Relaxed structures: ReSSe

Sheets with different numbers of (0001) layers were taken from layered ReSSe, stacked as in the bulk. Indices refer to the conventional cell of the ordered crystal (R3m). Each sheet stands free in vacuum, and its atoms and in-plane lattice relaxed.

A sheet of ReSSe (R3m), 1 layer, unstable to distortion according to a learned potential, relaxed in PBE+D3(BJ) (VASP):
3
Lattice="3.089 0 0 -1.5445 2.6752 0 0 0 16.3666" pbc="T T F"
Se 1.545 0.892 6.45
Re 0 0 8.355
S 1.545 0.892 9.904

A sheet of ReSSe (R3m), 2 layers, relaxed in PBE+D3(BJ) (VASP):
6
Lattice="3.1068 0 0 -1.5534 2.6906 0 0 0 22.66" pbc="T T F"
Se 1.553 0.897 6.397
Re 0 0 8.278
S 1.553 0.897 9.817
Se 0 1.794 12.836
Re 1.553 0.897 14.718
S 0 1.794 16.254

A sheet of ReSSe (R3m), 3 layers, relaxed in PBE+D3(BJ) (VASP):
9
Lattice="3.1161 0 0 -1.558 2.6986 0 0 0 28.9533" pbc="T T F"
Se 1.558 0.9 6.385
Re 0 0 8.259
S 1.558 0.9 9.792
Se 0 1.799 12.778
Re 1.558 0.9 14.636
S 0 1.799 16.169
Se 0 0 19.156
Re 0 1.799 21.032
S 0 0 22.562

A sheet of ReSSe (R3m), 5 layers, relaxed in PBE+D3(BJ) (VASP):
15
Lattice="3.1235 0 0 -1.5618 2.7051 0 0 0 41.54" pbc="T T F"
Se 1.562 0.902 6.357
Re 0 0 8.226
S 1.562 0.902 9.754
Se 0 1.803 12.731
Re 1.562 0.902 14.584
S 0 1.803 16.111
Se 0 0 19.078
Re 0 1.803 20.931
S 0 0 22.459
Se 1.562 0.902 25.424
Re 0 0 27.276
S 1.562 0.902 28.804
Se 0 1.803 31.783
Re 1.562 0.902 33.653
S 0 1.803 35.178
